Relaxed structures: BiVSe4

Sheets with different numbers of (100) layers were taken from layered BiVSe4, stacked as in the bulk. Indices refer to the conventional cell of the ordered crystal (P2/m). Each sheet stands free in vacuum, and its atoms and in-plane lattice relaxed.

A sheet of BiVSe4 (P2/m), 1 layer, spin-polarized, unstable to distortion according to a learned potential, relaxed in PBE+D3(BJ) (VASP) (doubtful: the cell's symmetry or starting geometry may have kept it from a lower structure):
6
Lattice="3.5438 0 0 0 6.8976 0 0 0 16.1492" pbc="T T F"
Se 0 5.021 6.458
Se 1.772 1.021 6.586
V 0 0 8.075
Bi 1.772 3.449 8.075
Se 1.772 5.877 9.563
Se 0 1.876 9.692

A sheet of BiVSe4 (P2/m), 2 layers, relaxed in PBE+D3(BJ) (VASP) (doubtful: the cells may differ in a second way, such as a distortion that only some of them made, so their differences needn't come from the stated change):
12
Lattice="3.6235 0 0 0 6.8749 0 0 0 21.6595" pbc="T T F"
Se 0 5.044 6.384
Se 1.812 0.98 6.582
Bi 1.812 3.535 7.817
V 0 0.153 8.184
Se 1.812 5.895 9.497
Se 0 1.974 9.616
Se 0 4.566 12.043
Se 1.812 0.644 12.163
V 0 6.387 13.476
Bi 1.812 3.004 13.843
Se 1.812 5.559 15.078
Se 0 1.495 15.275
